Crystal record: Cs2Ca2SbBi (P4mm)

Cs2Ca2SbBi was modelled from K2Ca2SbBi (P4mm) by replacing K by Cs.

Structure relaxed by r2SCAN in our DFT code. Relaxed separately: the hybrid HSE06 (our DFT code), PBEsol (our DFT code) and the hybrid HISS+SOC (our DFT code).

Computing times, on virtual CPUs of a shared AMD EPYC server
Method | k-points | One run
r2SCAN (our DFT code) | 5×5×3 | 44 s on 1 CPU
PBEsol (our DFT code) | 5×5×3 | 25 s on 1 CPU
SCAN (VASP) | 5×5×3 | not given
HSE06 (our DFT code) | 3×3×2 | 55 s on 1 CPU
HISS+SOC (our DFT code) | 3×3×2 | 3.4 min on 2 CPUs
One run is the wall time to compute the 6-atom cell from scratch, at fixed geometry with those k-points, plus any analysis of its bands, orbitals and charges, which differs between methods. Semilocal runs correct the energies, forces and stresses of HSE06 (our DFT code) and HISS+SOC (our DFT code) for a coarse k-mesh, and a single run's time leaves them out.

HISS is a doubly range-separated hybrid on PBE, with exact exchange only at middle range. The HSE06 k-mesh is coarse, which can put its gap about 0.05 eV off.

The crystal is tetragonal (P4mm). Its primitive cell in fractional coordinates:
a, b, c = 5.484, 5.484, 8.903 Å; α, β, γ = 90°, 90°, 90°
Cs 0 0 0.9997
Cs 0.5 0.5 0.2703
Ca 0.5 0 0.6393
Ca 0 0.5 0.6393
Sb 0.5 0.5 0.8208
Bi 0 0 0.4474

Property | r2SCAN | HSE06 | PBEsol | HISS+SOC
Band gap (eV) | 1.82 | 1.88 | 1.41 | 1.67
Formation energy (eV/atom) | −0.978 | −0.889 | −0.804 | n/a
Volume per atom (Å³) | 44.63 | 44.77 | 42.72 | 44.56
Mean static permittivity | 10.4 | n/a | 11.5 | n/a
Bulk modulus (GPa) | n/a | 17 | 18 | 17
Harmonic-mean electron mass (m_e) | 0.217 | 0.193 | 0.187 | 0.196
Harmonic-mean hole mass (m_e) | n/a | n/a | n/a | 0.93
Long-wavelength refractive index | 2.41 | n/a | 2.59 | n/a
Shear modulus (GPa) | n/a | 9 | 9 | 9
Debye temperature from elasticity (K) | n/a | 139 | 136 | 140
Highest TO phonon at Γ (cm⁻¹) | 189 | 187 | 187 | 189

In r2SCAN the gap is indirect; the valence edge is mainly Bi p and Sb p. AK13 in the program VASP disagrees on the band gap, giving 2.76 eV.

At 0 K, r2SCAN finds no imaginary vibration at the zone centre.